Relaxed structures: CsAu

In CsAu, every Cs atom was replaced by K or Rb. Each began in the structure of CsAu, and the atoms and the lattice relaxed within its symmetry.

CsAu (Fm-3m), relaxed in vdW-DF-cx (SIESTA):
{"group": "Fm-3m", "cell": {"a": 7.053}, "sites": [["Au", "4b", 0, 0, 0.5], ["Cs", "4a", 0, 0, 0]]}

KAu (Fm-3m), relaxed in PBEsol (Quantum ESPRESSO):
{"group": "Fm-3m", "cell": {"a": 6.577}, "sites": [["Au", "4b", 0, 0, 0.5], ["K", "4a", 0, 0, 0]]}

KAu (Fm-3m), relaxed in vdW-DF-cx (SIESTA):
{"group": "Fm-3m", "cell": {"a": 6.633}, "sites": [["Au", "4b", 0, 0, 0.5], ["K", "4a", 0, 0, 0]]}

RbAu (Fm-3m), relaxed in vdW-DF-cx (SIESTA):
{"group": "Fm-3m", "cell": {"a": 6.844}, "sites": [["Au", "4b", 0, 0, 0.5], ["Rb", "4a", 0, 0, 0]]}

RbAu (Fm-3m), held on the lattice of CsAu, relaxed in vdW-DF-cx (SIESTA):
{"group": "Fm-3m", "cell": {"a": 7.054}, "sites": [["Au", "4b", 0, 0, 0.5], ["Rb", "4a", 0, 0, 0]]}
